Relaxed structures: TiNbCo4

In TiNbCo4, one Nb atom in 4 was replaced by Sn, Hf or Ta. All runs used one cell of 24 atoms, in which the atoms and the lattice relaxed.

TiNbCo4 (F-43m), relaxed in MS2 (GPAW):
{"group": "F-43m", "cell": {"a": 6.617}, "sites": [["Co", "16e", 0.1256, 0.1256, 0.6256], ["Nb", "4c", 0.25, 0.25, 0.25], ["Ti", "4a", 0, 0, 0]]}

Sn substituting for Nb in TiNbCo4 (F-43m), 1 in 4, spin-polarized, relaxed in PBEsol (VASP):
{"group": "P-43m", "cell": {"a": 6.61}, "sites": [["Co", "4e", 0.3766, 0.3766, 0.3766], ["Co", "12i", 0.1279, 0.1279, 0.3799], ["Nb", "3c", 0, 0.5, 0.5], ["Sn", "1a", 0, 0, 0], ["Ti", "4e", 0.2502, 0.2502, 0.7498]]}

Hf substituting for Nb in TiNbCo4 (F-43m), 1 in 4, spin-polarized, relaxed in PBEsol (VASP):
{"group": "P-43m", "cell": {"a": 6.607}, "sites": [["Co", "4e", 0.3755, 0.3755, 0.3755], ["Co", "12i", 0.1257, 0.1257, 0.3782], ["Hf", "1a", 0, 0, 0], ["Nb", "3c", 0, 0.5, 0.5], ["Ti", "4e", 0.2535, 0.2535, 0.7465]]}

Ta substituting for Nb in TiNbCo4 (F-43m), 1 in 4, spin-polarized, relaxed in PBEsol (VASP):
{"group": "P-43m", "cell": {"a": 6.592}, "sites": [["Co", "4e", 0.3756, 0.3756, 0.3756], ["Co", "12i", 0.124, 0.124, 0.3748], ["Nb", "3c", 0, 0.5, 0.5], ["Ta", "1a", 0, 0, 0], ["Ti", "4e", 0.251, 0.251, 0.749]]}

Ta substituting for Nb in TiNbCo4 (F-43m), 1 in 4, spin-polarized, relaxed in MS2 (GPAW) (doubtful):
{"group": "P-43m", "cell": {"a": 6.688}, "sites": [["Co", "4e", 0.3748, 0.3748, 0.3748], ["Co", "12i", 0.1244, 0.1244, 0.374], ["Nb", "3c", 0, 0.5, 0.5], ["Ta", "1a", 0, 0, 0], ["Ti", "4e", 0.2509, 0.2509, 0.7491]]}
